Crystal record: Sr3Ga2S6 (I4/mmm)

This crystal was built from Sr3Ga2O6 (I4/mmm) by replacing O by S.

How was it computed?
The geometry is from r2SCAN (VASP, 520 eV cutoff) under symmetry constraints. Single-point runs followed with the hybrid HSE06 (VASP). Values from PBEsol (VASP) follow a separate relaxation.

Computing times, on virtual CPUs of a shared Intel Xeon server
Method | k-points | One run
r2SCAN (VASP) | 7×7×7 | 4.3 min on 4 CPUs
PBEsol (VASP) | 7×7×7 | 3.6 min on 2 CPUs
LAK (VASP) | 7×7×7 | 12 min on 2 CPUs
TM (VASP) | 7×7×7 | 92 s on 12 CPUs
HSE06 (VASP) | 8×8×8 | 2.5 h on 16 CPUs
One run is the wall time to compute the 11-atom cell from scratch, at fixed geometry with those k-points, plus any analysis of its bands, orbitals and charges, which differs between methods. HSE06 (VASP) takes its exact exchange from every second k-point along each axis.

A machine-learned potential finds that this structure, once disturbed, distorts and gains at least 71 meV per atom. The formation energy's elemental references include the S8 molecule. HSE06 tends to make a metal's bands too wide and its moments too large, so a GGA is often nearer to measurement. The density of states is a broadened average over interpolated bands, and can be 20% or more from the value at the Fermi level itself.

Where are the atoms?
data_Sr3Ga2S6
_symmetry_space_group_name_H-M 'I4/mmm'
_symmetry_Int_Tables_number 139
_cell_length_a 4.673
_cell_length_b 4.673
_cell_length_c 24.133
_cell_angle_alpha 90
_cell_angle_beta 90
_cell_angle_gamma 90
loop_
_atom_site_label
_atom_site_fract_x
_atom_site_fract_y
_atom_site_fract_z
S1 0 0 0.2977
S2 0 0.5 0.0822
Ga1 0 0 0.3901
Sr1 0 0 0
Sr2 0 0 0.1737

What does the calculation predict?
Method | Formation energy (eV/atom) | Volume per atom (Å³) | Density of states within 0.4 eV of E_F (states/eV per atom)
r2SCAN | −1.579 | 23.96 | 0.13
HSE06 | n/a | n/a | 0.08
PBEsol | −1.394 | 23.32 | 0.16

It has no band gap in r2SCAN, and the states at the Fermi level are mainly S p. It has none in HSE06 either. Local-orbital vdW-DF in the program SIESTA disagrees on the volume per atom, giving 25.82 Å³.